Relaxed structures from a DFT study of Zn on Be's site in BeO (P63mc); neutral

They can include metastable forms, forms that only their symmetry keeps from distorting, and reference structures, such as a clean host or a free molecule. Many lattices were held, and may come from another functional.

A supercell with the defect (35 Be, 36 O and 1 Zn atoms), relaxed in r2SCAN:
72
Lattice="8.0785 0 0 4.0393 6.9962 0 0 0 8.7474" pbc="T T T"
Zn 8.08 1.553 0.017
O 4.041 3.885 1.645
O 8.08 6.217 1.646
O 2.689 1.55 1.655
O 5.393 1.55 1.655
O 6.74 3.882 1.655
O 9.421 3.882 1.655
O 5.388 6.224 1.655
O 10.773 6.224 1.655
O 8.08 1.553 1.893
Be 4.038 0.776 2.185
Be 2.69 3.11 2.182
Be 5.386 3.11 2.182
Be 4.038 5.444 2.182
Be 6.733 5.444 2.185
Be 9.421 5.444 2.185
Be 1.363 0.768 2.255
Be 6.713 0.768 2.255
Be 8.077 3.131 2.255
O 4.038 0.777 3.831
O 2.693 3.112 3.831
O 5.382 3.112 3.831
O 4.038 5.441 3.831
O 6.732 5.444 3.831
O 9.421 5.444 3.831
O 1.361 0.769 3.886
O 6.714 0.769 3.886
O 8.077 3.13 3.886
Be 2.707 1.558 4.377
Be 5.375 1.558 4.377
Be 8.08 1.553 4.394
Be 4.041 3.885 4.368
Be 6.723 3.894 4.377
Be 9.436 3.894 4.377
Be 5.389 6.205 4.377
Be 8.08 6.217 4.37
Be 10.77 6.205 4.377
O 2.71 1.563 6.01
O 5.372 1.563 6.01
O 4.041 3.885 6.023
O 6.718 3.894 6.01
O 9.443 3.894 6.01
O 5.387 6.199 6.01
O 8.08 6.217 6.025
O 10.774 6.199 6.01
O 8.08 1.553 6.061
Be 1.382 0.757 6.525
Be 6.693 0.757 6.525
Be 8.077 3.154 6.525
Be 4.038 0.782 6.558
Be 2.694 3.112 6.555
Be 5.382 3.112 6.555
Be 4.038 5.44 6.555
Be 6.728 5.441 6.558
Be 9.426 5.441 6.558
O 1.522 0.677 8.135
O 6.553 0.677 8.135
O 8.077 3.316 8.136
O 4.038 0.78 8.21
O 2.687 3.108 8.211
O 5.388 3.109 8.211
O 4.038 5.448 8.211
O 6.729 5.442 8.21
O 9.424 5.442 8.21
Be 2.73 1.54 8.741
Be 5.351 1.54 8.741
Be 4.041 3.885 8.742
Be 6.727 3.923 8.741
Be 9.433 3.923 8.741
Be 5.416 6.193 8.741
Be 8.08 6.217 8.738
Be 10.743 6.193 8.741

A supercell with the defect (95 Be, 96 O and 1 Zn atoms), relaxed in r2SCAN:
192
Lattice="10.7714 0 0 5.3857 9.3283 0 0 0 13.1211" pbc="T T T"
Be 5.386 1.556 0.002
Zn 10.772 1.555 0.002
Be 8.077 6.218 0.002
Be 13.465 6.218 0.002
O 2.69 1.551 1.656
O 5.385 1.556 1.657
O 8.081 1.551 1.656
O 4.037 3.885 1.652
O 6.734 3.885 1.652
O 9.429 3.887 1.656
O 12.113 3.886 1.656
O 5.385 6.221 1.652
O 8.077 6.218 1.657
O 10.771 6.219 1.653
O 13.465 6.218 1.657
O 6.734 8.554 1.656
O 9.425 8.551 1.653
O 12.117 8.551 1.653
O 14.808 8.555 1.656
O 10.771 1.554 1.884
Be 4.042 0.777 2.191
Be 6.73 0.777 2.191
Be 2.69 3.108 2.188
Be 5.386 3.11 2.188
Be 8.082 3.108 2.189
Be 4.04 5.441 2.188
Be 6.732 5.441 2.188
Be 9.425 5.444 2.191
Be 12.118 5.444 2.191
Be 5.386 7.777 2.189
Be 8.081 7.772 2.191
Be 10.772 7.774 2.187
Be 13.463 7.772 2.191
Be 1.366 0.767 2.252
Be 9.406 0.767 2.252
Be 10.772 3.132 2.252
O 4.042 0.778 3.843
O 6.73 0.778 3.843
O 2.692 3.109 3.844
O 5.386 3.11 3.839
O 8.08 3.109 3.844
O 4.04 5.441 3.839
O 6.732 5.441 3.839
O 9.424 5.444 3.843
O 12.119 5.444 3.843
O 5.386 7.776 3.844
O 8.08 7.772 3.843
O 10.772 7.774 3.839
O 13.463 7.772 3.843
O 1.365 0.767 3.886
O 9.407 0.767 3.886
O 10.772 3.131 3.886
Be 2.701 1.555 4.392
Be 5.385 1.555 4.374
Be 8.07 1.555 4.392
Be 10.771 1.554 4.389
Be 4.04 3.887 4.373
Be 6.731 3.887 4.373
Be 9.42 3.893 4.392
Be 12.122 3.894 4.392
Be 5.385 6.218 4.373
Be 8.078 6.218 4.374
Be 10.771 6.22 4.375
Be 13.464 6.218 4.374
Be 6.736 8.543 4.392
Be 14.807 8.543 4.392
Be 9.426 8.55 4.375
Be 12.116 8.55 4.375
O 2.697 1.556 6.037
O 5.385 1.555 6.025
O 8.074 1.556 6.037
O 10.771 1.554 6.039
O 4.041 3.888 6.024
O 6.73 3.888 6.024
O 9.421 3.889 6.037
O 12.121 3.889 6.037
O 5.385 6.217 6.024
O 8.078 6.218 6.025
O 10.771 6.22 6.025
O 13.465 6.218 6.025
O 6.732 8.546 6.037
O 14.81 8.546 6.037
O 9.426 8.55 6.025
O 12.117 8.55 6.025
Be 1.347 0.777 6.567
Be 4.043 0.776 6.561
Be 6.729 0.776 6.561
Be 9.425 0.777 6.567
Be 2.698 3.112 6.563
Be 5.386 3.11 6.558
Be 8.074 3.112 6.563
Be 10.772 3.11 6.567
Be 4.04 5.441 6.558
Be 6.732 5.441 6.558
Be 9.425 5.445 6.561
Be 12.119 5.445 6.561
Be 5.386 7.769 6.563
Be 8.081 7.772 6.561
Be 10.772 7.774 6.56
Be 13.462 7.772 6.561
O 1.346 0.778 8.219
O 4.043 0.775 8.208
O 6.729 0.775 8.208
O 9.426 0.778 8.219
O 2.698 3.113 8.207
O 5.386 3.11 8.21
O 8.074 3.113 8.207
O 10.772 3.109 8.219
O 4.04 5.441 8.21
O 6.732 5.441 8.21
O 9.426 5.446 8.208
O 12.118 5.446 8.208
O 5.386 7.768 8.207
O 8.083 7.772 8.208
O 10.772 7.774 8.212
O 13.461 7.772 8.208
Be 2.7 1.558 8.736
Be 5.385 1.555 8.743
Be 8.071 1.558 8.736
Be 4.041 3.888 8.745
Be 6.73 3.888 8.745
Be 9.418 3.892 8.736
Be 12.124 3.892 8.736
Be 5.385 6.216 8.745
Be 8.078 6.218 8.742
Be 10.771 6.22 8.745
Be 13.465 6.218 8.743
Be 6.733 8.542 8.736
Be 14.809 8.542 8.736
Be 9.426 8.55 8.745
Be 12.117 8.55 8.745
Be 10.771 1.555 8.757
O 2.709 1.561 10.377
O 5.385 1.557 10.391
O 8.061 1.561 10.376
O 10.771 1.554 10.431
O 4.042 3.888 10.398
O 6.729 3.888 10.398
O 9.411 3.898 10.376
O 12.132 3.898 10.377
O 5.385 6.215 10.398
O 8.076 6.217 10.391
O 10.771 6.219 10.398
O 13.466 6.217 10.391
O 6.735 8.533 10.376
O 14.807 8.533 10.376
O 9.425 8.55 10.398
O 12.117 8.55 10.398
Be 1.389 0.753 10.897
Be 4.049 0.779 10.929
Be 6.723 0.779 10.929
Be 9.383 0.753 10.898
Be 2.695 3.111 10.924
Be 5.386 3.111 10.932
Be 8.076 3.111 10.924
Be 10.771 3.159 10.897
Be 4.04 5.441 10.932
Be 6.731 5.441 10.932
Be 9.419 5.449 10.929
Be 12.124 5.449 10.929
Be 5.386 7.771 10.924
Be 8.082 7.765 10.928
Be 10.772 7.774 10.932
Be 13.461 7.765 10.929
O 1.537 0.667 12.51
O 9.235 0.668 12.51
O 10.771 3.33 12.51
O 4.075 0.776 12.584
O 6.697 0.776 12.584
O 2.689 3.107 12.583
O 5.386 3.112 12.586
O 8.083 3.107 12.583
O 4.042 5.441 12.586
O 6.73 5.441 12.586
O 9.409 5.473 12.584
O 12.134 5.473 12.584
O 8.098 7.744 12.584
O 13.446 7.744 12.584
O 5.386 7.779 12.583
O 10.772 7.774 12.584
Be 2.745 1.539 13.114
Be 8.026 1.539 13.114
Be 4.04 3.887 13.119
Be 6.731 3.887 13.119
Be 9.412 3.939 13.114
Be 12.13 3.939 13.114
Be 5.385 6.218 13.119
Be 10.771 6.227 13.117
Be 6.771 8.513 13.114
Be 9.432 8.546 13.117
Be 12.11 8.546 13.117
Be 14.771 8.513 13.114

A supercell with the defect (35 Be, 36 O and 1 Zn atoms), relaxed in HSE06 with r2SCAN's correction to the forces for the k-mesh:
72
Lattice="8.0527 0 0 4.0263 6.9738 0 0 0 8.7199" pbc="T T T"
Zn 8.054 1.548 0.017
O 2.68 1.545 1.65
O 5.376 1.545 1.65
O 4.028 3.873 1.639
O 6.718 3.87 1.65
O 9.39 3.87 1.65
O 5.37 6.204 1.65
O 8.054 6.197 1.64
O 10.738 6.205 1.65
O 8.054 1.548 1.891
Be 1.359 0.766 2.25
Be 4.025 0.774 2.177
Be 6.691 0.766 2.25
Be 2.682 3.1 2.175
Be 5.368 3.1 2.175
Be 8.051 3.122 2.25
Be 4.025 5.427 2.175
Be 6.711 5.426 2.177
Be 9.391 5.426 2.177
O 4.025 0.774 3.819
O 2.684 3.102 3.818
O 5.365 3.102 3.818
O 4.025 5.423 3.818
O 6.711 5.427 3.819
O 9.391 5.427 3.819
O 1.357 0.767 3.876
O 6.692 0.767 3.876
O 8.051 3.12 3.876
Be 8.054 1.549 4.381
Be 2.698 1.553 4.363
Be 5.357 1.553 4.363
Be 4.028 3.873 4.354
Be 6.701 3.882 4.363
Be 9.407 3.882 4.363
Be 5.372 6.184 4.363
Be 8.054 6.198 4.357
Be 10.736 6.184 4.363
O 8.054 1.548 6.042
O 2.702 1.558 5.99
O 5.354 1.558 5.99
O 4.028 3.873 6.004
O 6.696 3.882 5.99
O 9.413 3.882 5.99
O 5.37 6.179 5.99
O 8.054 6.197 6.005
O 10.739 6.179 5.99
Be 1.379 0.754 6.503
Be 4.025 0.779 6.538
Be 6.671 0.754 6.503
Be 2.686 3.102 6.535
Be 5.364 3.102 6.535
Be 8.051 3.145 6.503
Be 4.025 5.422 6.535
Be 6.707 5.424 6.538
Be 9.396 5.424 6.538
O 1.52 0.673 8.108
O 6.529 0.673 8.108
O 8.051 3.308 8.108
O 4.025 0.777 8.184
O 2.678 3.098 8.186
O 5.371 3.099 8.186
O 4.025 5.431 8.186
O 6.708 5.425 8.184
O 9.394 5.425 8.184
Be 2.722 1.535 8.713
Be 5.333 1.536 8.713
Be 4.027 3.873 8.714
Be 6.705 3.911 8.713
Be 9.403 3.911 8.713
Be 5.399 6.173 8.713
Be 8.054 6.198 8.71
Be 10.708 6.173 8.713

A supercell with the defect (35 Be, 36 O and 1 Zn atoms), relaxed in PBEsol with r2SCAN's correction to the forces for the k-mesh:
72
Lattice="8.0834 0 0 4.0417 7.0004 0 0 0 8.7516" pbc="T T T"
Zn 8.085 1.555 0.021
O 4.044 3.888 1.645
O 8.085 6.221 1.646
O 2.691 1.551 1.655
O 5.396 1.551 1.655
O 6.744 3.884 1.655
O 9.427 3.884 1.656
O 5.391 6.228 1.655
O 10.78 6.228 1.656
O 8.085 1.554 1.896
Be 4.04 0.776 2.185
Be 2.692 3.112 2.183
Be 5.388 3.112 2.183
Be 4.04 5.447 2.183
Be 6.737 5.447 2.185
Be 9.427 5.447 2.185
Be 1.365 0.768 2.255
Be 6.715 0.768 2.255
Be 8.082 3.135 2.255
O 4.04 0.777 3.832
O 2.695 3.114 3.832
O 5.385 3.114 3.832
O 4.04 5.444 3.832
O 6.736 5.447 3.832
O 9.427 5.447 3.833
O 1.362 0.77 3.888
O 6.717 0.77 3.888
O 8.082 3.132 3.888
Be 2.709 1.559 4.378
Be 5.377 1.559 4.378
Be 8.085 1.554 4.394
Be 4.043 3.888 4.371
Be 6.727 3.897 4.378
Be 9.443 3.897 4.378
Be 5.393 6.208 4.378
Be 8.085 6.221 4.373
Be 10.777 6.208 4.378
O 2.712 1.564 6.013
O 5.375 1.564 6.013
O 4.044 3.888 6.026
O 6.722 3.896 6.013
O 9.449 3.896 6.013
O 5.39 6.203 6.013
O 8.085 6.221 6.027
O 10.781 6.203 6.013
O 8.085 1.554 6.06
Be 1.381 0.759 6.526
Be 6.699 0.759 6.526
Be 8.082 3.154 6.526
Be 4.04 0.782 6.563
Be 2.696 3.114 6.559
Be 5.385 3.114 6.559
Be 4.04 5.443 6.559
Be 6.732 5.445 6.562
Be 9.431 5.445 6.562
O 1.521 0.678 8.138
O 6.558 0.677 8.139
O 8.082 3.317 8.138
O 4.04 0.781 8.214
O 2.689 3.111 8.216
O 5.391 3.111 8.216
O 6.733 5.446 8.214
O 9.43 5.446 8.214
O 4.04 5.451 8.216
Be 2.73 1.544 8.747
Be 5.356 1.543 8.747
Be 4.043 3.888 8.746
Be 6.73 3.923 8.747
Be 9.44 3.923 8.747
Be 5.417 6.197 8.747
Be 8.085 6.221 8.742
Be 10.753 6.197 8.747
